Crystal record: W2TiC2Si (Amm2)

This crystal was modelled from W2MoC2Si (Amm2; itself made from WC by substitution) by replacing Mo by Ti.

How was it computed?
We optimised the atoms and lattice with plane-wave r2SCAN, keeping the symmetry. For comparison we relaxed it with PBEsol.

Computing times, on virtual CPUs of a shared AMD EPYC server
Method | k-points | One run
r2SCAN | 14×13×13 | 3.6 min on 1 CPU
PBEsol | 14×13×13 | 1.9 min on 1 CPU
r2SCAN+SOC | 14×13×13 | 3.4 min on 2 CPUs
HSE06 | 11×11×11 | 3.5 min on 8 CPUs
HSEsol+SOC | 11×11×11 | 5.5 min on 16 CPUs
One run is the wall time to compute the 6-atom cell from scratch, at fixed geometry with those k-points, plus any analysis of its bands, orbitals and charges, which differs between methods.

The formation energy's elemental references include diamond-cubic C. The plasma energy is the unscreened one, from the bands' slopes on the Fermi surface, which was sampled on a fine grid of its own, and not on the k-mesh. It is not the plasmon's energy, which is shifted by transitions between bands. Among metals that have been measured, Drude fits to optical data mostly come within 10% of such values for simple and noble metals. They are up to about 40% lower for transition metals and their compounds, and lower still for strongly correlated ones. The mean over directions is a root mean square. Spin-orbit coupling can matter with W: in tests on metals with 5d elements, it lowered the plasma energy by 5% typically and 17% at most. The product ρλ of resistivity and mean free path follows from the Fermi surface alone, which was sampled on a fine grid of its own, and not on the k-mesh. It assumes one mean free path λ for all electrons, and gives neither ρ nor λ by itself. The smaller it is, the less resistivity a thin film's or wire's surfaces add. As a guide to real films it is rough: among metals that have been measured, fits to resistivity against thickness match it for some, and are larger for most, at times tenfold. The mean over directions is a harmonic one. Spin-orbit coupling can matter with W: in tests on W and Pt, it raised ρλ by 10 to 25%.

Where are the atoms?
The crystal is orthorhombic (Amm2). Its primitive cell in JSON:
{"lattice_angstrom": [[-2.849, 0.0, 0.0], [0.0, 2.929, 0.0], [0.0, -1.4645, -8.8313]], "species": ["C", "C", "Si", "Ti", "W", "W"], "fractional": [[0.5, 0.7665, 0.533], [0.5, 0.1222, 0.2443], [0.5, 0.4334, 0.8669], [0.0, 0.0313, 0.0626], [0.0, 0.3096, 0.6191], [0.0, 0.6704, 0.3407]]}

What is known of its stability?
At 0 K, PBEsol finds it unstable against strain.

What does the calculation predict?
Formation energy (eV/atom): r2SCAN gives −0.160, PBEsol gives −0.192
Volume per atom (Å³): r2SCAN gives 12.28, PBEsol gives 12.09
Drude plasma energy (mean over directions), in eV: r2SCAN gives 3.42, PBEsol gives 3.26
Resistivity times mean free path, ρλ (mean over directions), in 10⁻¹⁶ Ω m²: r2SCAN gives 14.0, PBEsol gives 13.0

It has no band gap in r2SCAN, and the states at the Fermi level are mainly W d and Ti d. It has none in HSE06 or HSEsol+SOC either.